Relaxed structures from a DFT study of interstitial Ar in BaTiO3 (R3m)

They can include metastable forms and reference structures, such as a clean host or a free molecule. Learned potentials proposed many of the starting structures, and made any amorphous part.

A periodic cell (12 Ba, 36 O and 12 Ti atoms), relaxed in r2SCAN:
60
Lattice="-5.6797 6.5584 -4.6628 2.8399 8.198 4.6628 5.6797 6.5584 -4.6628" pbc="T T T"
Ba -0.001 13.115 -9.318
Ba -0.001 9.836 -6.987
O -2.839 9.815 -6.895
O 2.84 9.815 -6.895
O -1.394 12.311 -6.896
O 1.398 12.313 -6.899
O 0.002 14.733 -6.896
O 1.444 17.229 -6.897
Ti 0.002 13.114 -5.904
Ba -0.001 6.557 -4.656
Ba -2.838 11.475 -4.656
Ba 2.841 11.475 -4.656
Ba -0.001 16.393 -4.655
O -2.84 6.536 -4.564
O 2.84 6.536 -4.564
O -4.283 9.034 -4.569
O -1.395 9.032 -4.565
O 1.397 9.034 -4.569
O 4.285 9.032 -4.565
O 0.002 11.454 -4.565
O -1.445 13.953 -4.568
O 1.444 13.95 -4.566
O 4.235 13.953 -4.568
O 2.839 16.372 -4.564
O 1.395 18.87 -4.569
Ti 0.002 9.835 -3.573
Ti 5.682 9.835 -3.573
Ti 2.838 14.751 -3.571
Ba -0.001 3.277 -2.324
Ba -2.839 8.196 -2.324
Ba 2.841 8.196 -2.324
Ba -0.001 13.114 -2.324
Ba 5.678 13.114 -2.325
O -1.394 5.753 -2.233
O 1.398 5.755 -2.237
O 0.002 8.175 -2.233
O -1.445 10.674 -2.237
O 1.444 10.671 -2.234
O 4.235 10.673 -2.237
O -2.84 13.092 -2.233
O 2.84 13.092 -2.233
O -1.396 15.59 -2.234
O 1.394 15.591 -2.237
O 4.284 15.59 -2.234
Ti 0.002 6.556 -1.241
Ti -2.842 11.471 -1.24
Ti 2.838 11.471 -1.24
Ti -0.002 16.392 -1.241
Ti 5.678 16.392 -1.241
Ba -0.001 9.835 0.007
O 0.001 4.896 0.098
O 1.444 7.392 0.097
O 2.839 9.814 0.098
O -1.396 12.31 0.097
O 1.395 12.312 0.094
O 4.283 12.31 0.097
Ti 2.838 8.193 1.091
Ti -0.002 13.112 1.09
Ti 5.678 13.112 1.09
O 1.394 9.033 2.426

A periodic cell (1 Ar, 12 Ba, 36 O and 12 Ti atoms), relaxed in r2SCAN:
61
Lattice="-5.6797 6.5584 -4.6628 2.8399 8.198 4.6628 5.6797 6.5584 -4.6628" pbc="T T T"
Ba 0.068 13.15 -9.231
O 1.507 12.232 -6.971
Ba 0.073 9.739 -6.906
O -2.708 9.804 -6.855
O -1.267 12.33 -6.881
O 1.422 17.194 -6.888
Ti 2.786 8.152 -5.784
Ti -2.849 8.302 -5.697
Ti 0.087 13.072 -5.571
Ba 2.928 11.317 -4.787
O 1.476 13.995 -4.802
O 1.512 8.935 -4.626
O -4.158 9.003 -4.583
O -1.374 8.981 -4.6
O 0.059 11.444 -4.617
O -1.313 13.884 -4.587
O 2.92 16.443 -4.64
O -2.795 6.527 -4.546
O 2.936 6.471 -4.521
O 4.348 8.998 -4.549
Ba -2.819 11.493 -4.494
O 4.318 13.823 -4.538
Ba 0.203 16.196 -4.508
O 1.467 18.823 -4.519
Ba -0.02 6.656 -4.434
Ti -2.846 4.976 -3.42
Ti -0.044 9.822 -3.345
Ti 5.628 9.814 -3.286
Ti 3.109 5.119 -3.209
Ti 2.865 14.409 -3.18
O 2.003 12.681 -2.99
O -1.353 5.674 -2.285
O 1.578 5.681 -2.258
O 5.689 8.246 -2.283
O 1.385 10.451 -2.281
O -1.364 10.612 -2.308
O 4.242 10.724 -2.298
Ba 5.926 13.11 -2.296
O 1.569 15.406 -2.272
O 4.399 15.608 -2.28
Ba -2.792 8.196 -2.212
O 0.004 8.172 -2.227
Ba 2.874 8.24 -2.194
O -2.809 13.07 -2.216
O -1.357 15.611 -2.233
Ba -0.054 3.242 -2.092
Ba -0.228 13.181 -2.143
O 3.556 13.412 -1.661
Ti 2.604 11.708 -1.53
Ti 0.013 6.549 -0.977
Ti -2.86 11.456 -0.972
O 1.514 12.275 -0.103
O 0.081 4.92 0.043
O 1.45 7.35 0.057
O 2.894 9.719 0.129
Ba 0.023 9.839 0.089
O -1.378 12.271 0.1
Ar 4.316 12.014 0.23
Ti 2.867 8.309 1.255
O 1.522 8.977 2.43
O 0.092 11.394 2.37

A periodic cell (1 Ar, 12 Ba, 36 O and 12 Ti atoms, charge +2), relaxed in r2SCAN:
61
Lattice="-5.6797 6.5584 -4.6628 2.8399 8.198 4.6628 5.6797 6.5584 -4.6628" pbc="T T T"
O 2.779 9.829 -6.929
Ba -0.058 9.884 -6.878
O 1.305 12.359 -6.865
Ti -0.05 13.176 -5.888
Ti -2.778 8.267 -5.725
O 4.115 8.946 -4.685
Ba 2.774 11.545 -4.665
O 2.778 6.498 -4.587
Ba -0.026 6.572 -4.64
Ba 5.643 6.585 -4.602
O -1.49 9.025 -4.57
O 1.383 9.009 -4.613
O -0.051 11.443 -4.572
O 1.348 14.016 -4.59
O 4.162 13.987 -4.602
O 2.803 16.502 -4.558
O -2.894 6.562 -4.548
O 1.418 18.874 -4.548
Ba -0.159 16.315 -4.37
Ti 5.404 9.727 -3.772
Ti -2.735 4.975 -3.488
Ti 2.776 4.99 -3.524
Ti 0.128 9.889 -3.544
Ti 2.775 14.708 -3.497
O -2.366 10.627 -2.427
O 4.119 10.657 -2.352
O -1.484 5.716 -2.267
O 1.342 5.71 -2.308
O 4.188 5.754 -2.266
Ba -2.856 8.097 -2.263
O -0.035 8.123 -2.264
Ba 2.783 8.183 -2.261
O 5.563 8.207 -2.256
O 1.417 10.651 -2.329
Ba 0.021 13.174 -2.28
O 2.776 13.207 -2.326
Ba 5.522 13.29 -2.326
O 4.184 15.62 -2.273
O 2.758 3.235 -2.208
O 1.324 15.626 -2.205
O -0.981 10.735 -2.076
Ar 6.715 10.731 -2.079
Ti 5.579 16.437 -1.291
Ti 0.018 6.619 -1.181
Ti 2.888 11.379 -1.158
Ti -2.74 11.602 -0.769
Ba 2.788 4.988 -0.102
O 1.306 7.322 0.037
O 2.78 9.906 -0.006
O 4.253 12.277 0.004
O 1.29 2.483 0.125
O -0.108 4.836 0.063
O 4.144 7.389 0.118
Ba 0.051 9.802 0.077
O 1.351 12.344 0.07
O -1.433 12.387 0.174
Ti 2.849 8.083 1.333
Ba 2.821 11.471 2.294
O 1.305 9.033 2.385
O 4.113 8.988 2.409
O 2.74 6.602 2.457

A periodic cell (1 Ar, 12 Ba, 36 O and 12 Ti atoms, charge +1, atomic moments summing to 0.9 μB), relaxed in r2SCAN:
61
Lattice="-5.6797 6.5584 -4.6628 2.8399 8.198 4.6628 5.6797 6.5584 -4.6628" pbc="T T T"
Ba 0.065 13.149 -9.244
O 1.51 12.234 -6.963
O -2.727 9.804 -6.862
Ba 0.079 9.769 -6.892
O -1.265 12.324 -6.863
O 1.408 17.167 -6.892
Ti 2.81 8.196 -5.754
Ti -2.872 8.292 -5.729
Ti 0.083 13.08 -5.559
Ba 2.935 11.337 -4.765
O 1.465 13.983 -4.758
O -2.795 6.51 -4.56
O 1.511 8.938 -4.628
O -4.166 8.989 -4.595
O -1.369 8.996 -4.59
O 4.316 8.978 -4.571
O 0.075 11.472 -4.578
O 4.342 13.843 -4.571
O -1.33 13.893 -4.579
O 2.917 16.349 -4.562
O 2.933 6.452 -4.534
Ba -0.028 6.651 -4.455
Ba -2.832 11.481 -4.486
Ba 0.196 16.217 -4.538
O 1.471 18.797 -4.512
Ti -2.839 4.986 -3.4
Ti -0.099 9.782 -3.356
Ti 5.652 9.807 -3.273
Ti 2.888 14.626 -3.259
Ti 3.114 5.116 -3.198
O 2.151 12.759 -2.891
O -1.36 5.676 -2.298
O 1.577 5.678 -2.265
O 0.013 8.183 -2.254
O 5.681 8.233 -2.289
O 1.387 10.468 -2.281
O -1.368 10.591 -2.283
O 4.247 10.696 -2.284
Ba 5.928 13.117 -2.313
O 1.551 15.45 -2.259
O -1.355 15.605 -2.255
O 4.385 15.611 -2.276
Ba -2.818 8.188 -2.213
Ba 2.87 8.213 -2.231
O -2.803 13.003 -2.167
Ba -0.199 13.171 -2.159
Ba -0.064 3.243 -2.081
O 3.494 13.407 -1.748
Ti 2.577 11.547 -1.455
Ti 0.021 6.543 -0.972
Ti -2.84 11.484 -0.956
O 1.524 12.238 -0.088
O 0.073 4.926 0.043
O 1.473 7.354 0.051
Ba 0.007 9.824 0.103
O 2.896 9.764 0.086
O -1.386 12.24 0.097
Ar 4.322 12.068 0.199
Ti 2.865 8.337 1.208
O 1.539 8.964 2.393
O 0.089 11.401 2.379

A periodic cell (1 Ar, 12 Ba, 36 O and 12 Ti atoms, charge +3, atomic moments summing to 0.9 μB), relaxed in r2SCAN:
61
Lattice="-5.6797 6.5584 -4.6628 2.8399 8.198 4.6628 5.6797 6.5584 -4.6628" pbc="T T T"
Ba 0.048 9.913 -6.975
O 2.788 9.909 -6.96
O 1.348 12.338 -6.93
Ti -0.088 13.095 -5.891
Ti -3.057 8.07 -5.403
O 2.812 6.738 -4.7
Ba 2.757 11.485 -4.654
Ba 5.594 6.582 -4.643
O -1.507 9.03 -4.626
O 1.328 9.095 -4.635
O 4.247 9.108 -4.616
O -0.088 11.534 -4.634
O 1.451 13.999 -4.604
O 2.796 16.454 -4.581
O -2.907 6.551 -4.49
Ba -0.02 6.568 -4.542
Ti 2.917 14.596 -3.627
Ti -0.04 9.791 -3.539
Ti 5.498 9.864 -3.488
Ba -0.085 13.088 -2.354
Ba 5.667 13.122 -2.385
O 0.921 16.215 -2.419
O -1.409 5.785 -2.257
O 4.212 5.831 -2.293
O 1.403 5.87 -2.317
O 5.631 8.249 -2.298
O -0.045 8.296 -2.337
Ba 2.777 8.271 -2.285
O 1.402 10.738 -2.292
O 4.229 10.708 -2.338
O 2.907 13.12 -2.349
O 4.272 15.649 -2.314
Ar 2.661 3.52 -2.156
Ba -2.89 8.223 -2.22
O -1.507 10.735 -2.235
O 7.098 10.752 -2.223
O -1.409 15.697 -2.166
O 1.655 15.145 -2.122
Ti 5.605 16.439 -1.309
Ti -0.012 6.471 -1.212
Ti 2.722 11.495 -1.185
Ti -2.891 11.384 -1.119
Ba 5.563 9.856 -0.151
Ba -0.021 9.839 -0.054
O 0.015 4.964 0.008
O -1.388 7.41 -0.004
O 2.821 9.978 0.009
O 1.357 12.37 0.026
O 1.374 2.504 0.123
O 1.444 7.476 0.07
O 4.213 7.482 0.074
O -1.432 12.363 0.092
O 4.283 12.442 0.056
O 7.02 12.415 0.1
Ba 2.81 5.069 0.237
Ti 5.639 13.415 0.882
Ti 2.801 8.181 1.157
Ti -0.089 13.058 1.16
Ba 2.645 11.503 2.31
O 2.806 6.708 2.38
O 1.354 9.137 2.367

A periodic cell (1 Ar, 12 Ba, 36 O and 12 Ti atoms, charge +3, atomic moments summing to 0.9 μB), relaxed in r2SCAN:
61
Lattice="-5.6797 6.5584 -4.6628 2.8399 8.198 4.6628 5.6797 6.5584 -4.6628" pbc="T T T"
Ba 0.006 13.167 -9.246
O -1.33 11.853 -7.324
O -2.888 9.818 -6.888
Ba 0.054 9.75 -6.923
O 1.558 12.275 -6.904
O 1.442 17.226 -6.898
O 2.835 9.816 -6.834
O 0.076 14.693 -6.813
Ti 0.48 13.103 -5.785
Ti 2.751 8.351 -5.673
Ba -0.078 6.637 -4.597
O -1.393 9.102 -4.557
O 1.403 9.054 -4.559
O 0.024 11.548 -4.606
Ba 0.086 16.556 -4.611
O -2.826 6.548 -4.53
O 2.774 6.55 -4.515
O -4.298 9.037 -4.532
O 4.235 9.016 -4.508
Ba 2.928 11.482 -4.532
O 1.498 13.937 -4.53
O 4.277 13.955 -4.543
O 2.861 16.362 -4.533
Ar -1.343 14.041 -4.406
Ti 2.55 4.995 -3.528
Ti 5.701 9.858 -3.47
Ti -0.122 9.98 -3.484
Ti 2.917 14.863 -3.414
Ba -2.772 8.296 -2.304
Ba 2.682 8.339 -2.288
O -1.391 10.713 -2.293
Ba 5.606 13.13 -2.255
Ba -0.056 3.335 -2.228
O 1.433 5.746 -2.225
O -1.369 5.777 -2.184
O -0.015 8.2 -2.194
O 4.232 10.646 -2.168
O 1.416 10.71 -2.211
O 2.84 13.085 -2.184
O -2.839 13.159 -2.232
O 1.377 15.593 -2.245
O 4.226 15.574 -2.211
Ba 0.094 13.108 -2.114
O 4.243 6.269 -1.765
Ti 2.829 11.484 -1.179
Ti -0.058 16.422 -1.224
Ti -0.108 6.658 -1.134
Ti -2.925 11.632 -1.136
Ba -0.07 9.907 0.039
O 7.093 12.269 -0.029
Ba 2.704 4.864 0.093
O -1.394 12.334 0.118
O 1.409 12.317 0.14
O 4.198 12.286 0.096
O -0.017 4.876 0.166
O 1.435 7.423 0.181
O 2.771 9.819 0.204
Ti 0.034 13.13 1.119
Ti 2.471 8.402 1.397
O 1.291 9.056 2.536
O 4.211 9.063 2.499

A periodic cell (1 Ar, 12 Ba, 36 O and 12 Ti atoms, charge +2), relaxed in r2SCAN:
61
Lattice="-5.6797 6.5584 -4.6628 2.8399 8.198 4.6628 5.6797 6.5584 -4.6628" pbc="T T T"
O -2.828 9.842 -6.923
O 2.802 9.845 -6.905
Ba -0.006 9.938 -6.914
O 1.403 12.376 -6.939
Ti -0.082 13.257 -5.888
Ti -2.673 8.278 -5.84
O 2.783 6.532 -4.559
O -2.809 6.561 -4.57
Ba 0.019 6.622 -4.603
Ba 5.592 6.564 -4.614
O -1.488 9.04 -4.608
O 4.076 9.005 -4.618
O 1.325 9.078 -4.568
Ba 2.726 11.604 -4.648
O 1.389 14.039 -4.605
O 4.173 14.026 -4.55
O 2.811 16.485 -4.578
O -0.038 11.477 -4.54
O 1.426 18.92 -4.524
O -4.214 9.503 -3.941
Ti 5.239 9.887 -3.603
Ti 2.797 14.878 -3.582
Ti 0.063 9.925 -3.489
Ti -2.793 5.112 -3.415
Ba -0.042 3.357 -2.374
O -1.465 5.758 -2.27
Ba 2.746 8.207 -2.269
O 1.367 10.691 -2.262
O 4.18 10.662 -2.292
Ba 0.023 13.198 -2.322
Ba 5.53 13.33 -2.308
O 1.394 15.602 -2.279
O 1.351 5.754 -2.219
O 4.257 5.796 -2.243
Ba -2.745 8.188 -2.238
O -0.038 8.191 -2.224
O 5.569 8.24 -2.249
O -1.497 10.725 -2.19
O -2.869 13.102 -2.188
O 2.797 13.113 -2.237
O 4.195 15.653 -2.25
Ar 6.923 10.819 -2.059
Ti 5.605 16.469 -1.265
Ti 0.073 6.6 -1.139
Ti 2.757 11.615 -1.135
Ti -2.53 11.681 -0.972
O 1.217 2.136 -0.449
Ba 2.907 5.032 -0.02
Ba 0.035 9.861 0.03
O 1.427 12.322 0.043
O 4.255 12.3 0.046
O -0.174 4.918 0.077
O 1.333 7.338 0.082
O 4.206 7.4 0.058
O 2.775 9.797 0.092
O -1.337 12.374 0.13
Ba 5.516 9.831 0.192
Ti 5.695 13.132 1.1
Ti 2.856 8.271 1.224
O 4.202 8.951 2.314
O 1.335 9.059 2.412

A periodic cell (1 Ar, 26 Ba, 78 O and 26 Ti atoms), relaxed in r2SCAN:
131
Lattice="-2.8399 11.4772 -4.6628 -8.5196 -1.6396 -9.3255 -5.6797 6.5584 9.3255" pbc="T T T"
O -9.88 8.989 -11.592
O -9.885 4.086 -11.503
Ti -11.315 10.035 -10.31
Ba -8.449 8.088 -9.468
O -9.975 10.842 -9.39
Ba -8.48 -1.585 -9.244
O -8.503 3.278 -9.174
O -9.948 5.719 -9.238
O -11.374 8.157 -9.2
O -12.765 10.66 -9.218
O -7.16 10.616 -9.105
O -14.216 13.081 -9.145
Ti -11.37 6.618 -8.19
Ti -8.52 1.642 -8.143
Ti -8.561 11.167 -7.86
O -9.419 9.416 -7.661
Ba -5.506 9.864 -6.985
O -8.551 -0.006 -6.896
Ba -8.52 4.934 -6.891
O -5.695 5.034 -6.904
O -10.048 7.182 -6.881
O -7.186 7.481 -6.947
O -9.955 2.488 -6.817
O -7.088 2.486 -6.843
O -11.394 4.856 -6.841
Ba -11.649 9.924 -6.823
O -9.913 12.192 -6.839
O -12.782 12.324 -6.827
O -7.871 10.189 -6.332
Ti -8.809 8.448 -6.207
Ti -11.345 3.332 -5.819
Ti -11.422 13.176 -5.754
Ti -5.71 3.123 -5.71
O -9.899 9.032 -4.712
O -5.672 1.716 -4.568
Ba -5.562 6.367 -4.576
Ba -11.329 6.587 -4.588
Ba -14.228 11.489 -4.567
Ba -8.523 1.684 -4.521
O -9.929 4.108 -4.491
O -7.094 4.11 -4.507
O -4.205 4.103 -4.494
O -8.505 6.477 -4.45
O -12.748 9.029 -4.471
O -4.233 9.025 -4.497
O -11.364 11.441 -4.459
O -5.627 11.45 -4.463
O -15.57 13.936 -4.537
O -12.74 13.923 -4.548
O -9.908 13.957 -4.486
Ar -7.089 8.78 -4.428
Ba -8.569 11.626 -4.422
Ti -2.812 4.866 -3.468
Ti -8.504 4.971 -3.489
Ti -14.271 14.805 -3.48
Ti -11.427 9.875 -3.429
Ti -5.441 10.076 -3.196
Ba -2.81 8.181 -2.25
O -4.18 0.965 -2.182
Ba -5.687 3.242 -2.228
Ba -11.351 3.298 -2.247
O -2.805 3.306 -2.151
O -4.274 5.75 -2.165
O -12.742 5.769 -2.167
O -7.063 5.765 -2.158
Ba -14.19 8.188 -2.233
O -11.315 8.171 -2.19
O -5.631 8.202 -2.167
O -12.738 10.617 -2.183
O -9.869 10.639 -2.167
O -6.997 10.624 -2.208
O -4.156 10.69 -2.158
O -14.169 13.018 -2.247
Ba -11.357 13.125 -2.238
Ba -5.692 13.207 -2.199
O -12.718 15.592 -2.224
O -8.478 3.213 -2.15
O -9.951 5.745 -2.141
Ba -8.604 8.17 -2.057
O -8.501 13.085 -2.111
Ti -2.841 1.654 -1.156
Ti -11.359 6.553 -1.154
Ti -5.65 6.598 -1.164
Ti -14.237 11.448 -1.138
Ti -8.605 11.536 -1.042
O -11.344 4.897 0.128
Ba -8.504 4.92 0.095
Ba -2.84 4.931 0.094
O -4.267 7.371 0.144
Ba -11.364 9.842 0.135
Ba -5.712 9.85 0.143
O -12.733 12.314 0.124
O -9.912 12.293 0.127
O -11.317 14.771 0.097
Ba -8.543 14.781 0.092
O -4.263 2.5 0.197
O -1.384 2.512 0.173
O -5.669 4.899 0.173
O -12.786 7.404 0.158
O -9.922 7.39 0.181
O -7.132 7.399 0.184
O -8.505 9.811 0.185
O -7.076 12.301 0.166
Ti -5.659 3.349 1.195
Ti -8.539 8.179 1.238
Ti -5.805 13.199 1.241
Ti -11.46 13.103 1.277
Ba -11.339 6.556 2.445
Ba -5.684 6.565 2.41
Ba -8.555 11.47 2.436
O -7.101 4.131 2.487
O -4.258 4.112 2.514
O -8.534 6.552 2.513
O -9.957 9.05 2.478
O -7.109 9.008 2.531
O -4.328 9.031 2.483
O -5.771 11.432 2.515
O -7.101 13.927 2.462
O -9.907 13.978 2.511
O -8.46 16.376 2.513
Ti -8.525 4.872 3.525
Ti -5.737 9.806 3.521
Ti -8.576 14.804 3.573
O -7.04 5.787 4.822
O -4.265 5.772 4.838
Ba -8.568 8.147 4.775
O -5.664 8.193 4.83
O -7.109 10.64 4.845
O -8.492 13.078 4.837
Ti -5.648 6.59 5.823
O -7.086 7.416 7.171

A periodic cell (26 Ba, 78 O and 26 Ti atoms), relaxed in r2SCAN:
130
Lattice="-2.8399 11.4772 -4.6628 -8.5196 -1.6396 -9.3255 -5.6797 6.5584 9.3255" pbc="T T T"
Ba -11.359 9.837 -13.984
O -9.916 4.115 -11.557
O -9.964 9.033 -11.557
Ti -11.361 9.837 -10.572
Ba -8.52 8.198 -9.321
O -8.522 3.251 -9.226
O -9.963 5.752 -9.226
O -11.36 8.172 -9.227
O -12.804 10.672 -9.226
O -9.917 10.674 -9.226
O -7.124 10.672 -9.225
O -14.201 13.09 -9.226
Ti -8.521 1.635 -8.24
Ti -11.359 6.557 -8.243
Ti -8.519 11.477 -8.241
Ba -8.52 4.917 -6.99
Ba -11.359 9.838 -6.99
Ba -5.679 9.837 -6.99
O -8.521 -0.025 -6.895
O -9.965 2.47 -6.893
O -7.077 2.474 -6.894
O -11.36 4.891 -6.897
O -5.682 4.892 -6.895
O -12.803 7.393 -6.894
O -9.915 7.393 -6.894
O -7.123 7.391 -6.893
O -8.52 9.812 -6.895
O -12.755 12.313 -6.894
O -9.962 12.312 -6.893
Ti -11.36 3.276 -5.91
Ti -5.681 3.276 -5.91
Ti -8.518 8.196 -5.91
Ti -11.357 13.117 -5.91
Ba -8.52 1.64 -4.658
Ba -11.359 6.557 -4.658
Ba -5.678 6.558 -4.659
Ba -14.198 11.477 -4.658
Ba -8.519 11.476 -4.658
O -5.681 1.615 -4.563
O -9.915 4.113 -4.564
O -7.123 4.112 -4.563
O -4.235 4.116 -4.563
O -8.518 6.532 -4.563
O -12.756 9.033 -4.563
O -9.963 9.031 -4.562
O -7.076 9.032 -4.562
O -4.283 9.033 -4.562
O -11.359 11.451 -4.563
O -5.681 11.451 -4.563
O -15.594 13.951 -4.565
O -12.802 13.951 -4.562
O -9.917 13.952 -4.563
Ti -8.517 4.916 -3.58
Ti -2.838 4.919 -3.578
Ti -11.359 9.835 -3.578
Ti -5.679 9.835 -3.578
Ti -14.197 14.754 -3.579
Ba -11.358 3.279 -2.328
Ba -5.678 3.279 -2.327
Ba -14.199 8.197 -2.326
Ba -8.519 8.197 -2.328
Ba -2.839 8.198 -2.328
Ba -11.36 13.115 -2.327
Ba -5.681 13.115 -2.327
O -4.236 0.835 -2.232
O -8.519 3.254 -2.232
O -2.839 3.253 -2.231
O -12.756 5.753 -2.231
O -9.963 5.753 -2.23
O -7.074 5.753 -2.233
O -4.282 5.753 -2.23
O -11.361 8.172 -2.231
O -5.678 8.172 -2.232
O -12.804 10.671 -2.23
O -9.916 10.671 -2.231
O -7.124 10.67 -2.23
O -4.237 10.673 -2.232
O -14.2 13.091 -2.232
O -8.522 13.089 -2.232
O -12.755 15.591 -2.233
Ti -2.839 1.637 -1.246
Ti -11.359 6.556 -1.247
Ti -5.678 6.556 -1.248
Ti -14.2 11.477 -1.247
Ti -8.521 11.472 -1.245
Ba -8.519 4.919 0.003
Ba -2.84 4.917 0.005
Ba -11.361 9.836 0.005
Ba -5.679 9.838 0.004
Ba -8.521 14.755 0.005
O -4.284 2.473 0.101
O -1.397 2.473 0.101
O -11.358 4.893 0.099
O -5.68 4.893 0.099
O -12.804 7.391 0.102
O -9.917 7.394 0.1
O -7.125 7.394 0.1
O -4.236 7.394 0.098
O -8.521 9.813 0.099
O -12.757 12.31 0.1
O -9.965 12.308 0.101
O -7.076 12.311 0.1
O -11.36 14.729 0.097
Ti -5.68 3.279 1.084
Ti -8.521 8.198 1.085
Ti -11.36 13.113 1.084
Ti -5.681 13.114 1.084
Ba -11.359 6.559 2.335
Ba -5.68 6.558 2.336
Ba -8.52 11.477 2.336
O -7.123 4.112 2.431
O -4.238 4.112 2.431
O -8.52 6.533 2.43
O -9.964 9.032 2.43
O -7.077 9.035 2.431
O -5.68 11.453 2.431
O -7.122 13.949 2.432
O -9.915 13.951 2.431
O -8.518 16.37 2.431
Ti -8.519 4.917 3.414
Ti -5.679 9.837 3.416
Ti -8.517 14.754 3.414
Ba -8.519 8.198 4.667
O -7.075 5.753 4.763
O -4.283 5.751 4.764
O -5.68 8.172 4.762
O -7.122 10.673 4.764
O -8.519 13.092 4.762
Ti -5.678 6.556 5.747
O -7.123 7.391 7.095

A periodic cell (1 Ar, 26 Ba, 78 O and 26 Ti atoms, charge +2), relaxed in r2SCAN:
131
Lattice="-2.8399 11.4772 -4.6628 -8.5196 -1.6396 -9.3255 -5.6797 6.5584 9.3255" pbc="T T T"
O -9.921 4.138 -11.531
O -9.957 9.051 -11.53
Ti -11.297 9.868 -10.517
Ba -8.501 -1.626 -9.285
Ba -8.526 8.23 -9.284
O -7.098 10.654 -9.264
O -8.544 3.267 -9.193
O -9.979 5.783 -9.182
O -11.369 8.179 -9.189
O -12.811 10.719 -9.187
O -9.926 10.669 -9.231
Ti -8.488 1.673 -8.199
Ti -11.341 6.611 -8.173
Ti -8.464 11.543 -8.16
Ba -8.471 4.972 -6.971
Ba -11.353 9.872 -6.976
Ba -5.675 9.852 -6.956
O -8.521 0 -6.882
O -7.099 2.5 -6.888
O -5.688 4.916 -6.872
O -12.81 7.437 -6.876
O -9.928 7.402 -6.871
O -7.127 7.402 -6.867
O -8.521 9.81 -6.885
O -12.785 12.338 -6.895
O -9.96 12.326 -6.904
O -9.99 2.515 -6.819
O -11.338 4.909 -6.797
Ti -5.669 3.308 -5.892
Ti -8.513 8.217 -5.88
Ti -11.388 13.139 -5.932
Ti -11.024 3.488 -5.59
Ba -8.452 1.63 -4.62
O -5.68 1.626 -4.571
O -4.225 4.138 -4.553
Ba -5.643 6.607 -4.625
Ba -11.361 6.655 -4.608
Ba -8.551 11.404 -4.641
Ba -14.204 11.519 -4.633
O -11.38 11.462 -4.558
O -5.642 11.451 -4.556
O -10.091 13.914 -4.599
O -12.845 13.975 -4.551
O -11.347 1.703 -4.537
O -9.837 4.178 -4.479
O -7.109 4.16 -4.541
O -8.501 6.573 -4.528
O -9.976 9.045 -4.543
O -7.071 9.049 -4.54
O -4.273 9.041 -4.522
O -12.772 9.065 -4.549
O -15.616 13.975 -4.525
Ti -2.818 4.937 -3.56
Ti -11.365 9.88 -3.56
Ti -5.664 9.872 -3.554
Ti -14.2 14.788 -3.542
Ti -8.361 5.047 -3.448
O -4.226 0.763 -2.362
Ba -5.668 3.328 -2.371
O -2.786 3.264 -2.253
Ba -14.168 8.236 -2.32
Ba -2.839 8.239 -2.285
Ba -8.515 8.264 -2.294
Ba -11.437 13.113 -2.27
Ba -11.373 3.317 -2.233
O -8.524 3.277 -2.22
O -12.759 5.792 -2.199
O -9.963 5.801 -2.206
O -7.1 5.777 -2.219
O -4.299 5.771 -2.182
O -11.371 8.211 -2.207
O -5.683 8.18 -2.181
O -12.818 10.699 -2.208
O -9.932 10.705 -2.221
O -7.135 10.722 -2.217
O -4.226 10.684 -2.193
Ba -5.574 13.027 -2.226
O -14.217 13.116 -2.197
O -8.608 13.14 -2.227
O -12.762 15.607 -2.218
Ti -2.689 1.663 -1.255
Ti -11.364 6.599 -1.234
Ti -5.625 6.619 -1.161
Ti -14.203 11.511 -1.226
Ti -8.539 11.543 -1.244
O -4.444 2.131 -0.407
Ba -8.607 5.008 0.027
Ba -2.769 5.021 -0.009
Ba -11.367 9.873 0.016
Ba -5.685 9.896 0.027
O -1.444 2.464 0.069
O -11.378 4.927 0.133
O -5.8 4.893 0.113
O -12.832 7.431 0.127
O -9.943 7.445 0.124
O -7.152 7.444 0.12
O -4.267 7.382 0.146
O -8.538 9.864 0.113
O -12.778 12.323 0.129
O -9.988 12.329 0.136
O -7.088 12.384 0.107
O -11.375 14.739 0.133
Ba -8.648 14.706 0.243
O -4.16 2.918 0.751
Ti -6.071 3.295 1.078
Ti -8.553 8.278 1.086
Ti -11.392 13.123 1.131
Ti -5.68 13.178 1.117
O -7.145 4.086 2.399
Ba -11.37 6.593 2.367
Ba -5.789 6.779 2.358
O -9.972 9.064 2.444
O -7.089 9.098 2.45
Ba -8.521 11.513 2.363
O -5.683 11.504 2.443
O -8.53 6.545 2.455
O -9.925 13.968 2.487
O -7.13 13.98 2.468
O -8.52 16.381 2.47
Ar -4.406 4.242 2.643
Ti -5.677 9.927 3.445
Ti -8.607 4.987 3.493
Ti -8.512 14.79 3.502
O -7.034 5.743 4.74
Ba -8.509 8.235 4.679
O -4.198 5.797 4.833
O -5.674 8.188 4.772
O -7.107 10.713 4.771
O -8.513 13.117 4.806
Ti -5.653 6.576 5.748
O -7.082 7.368 7.054
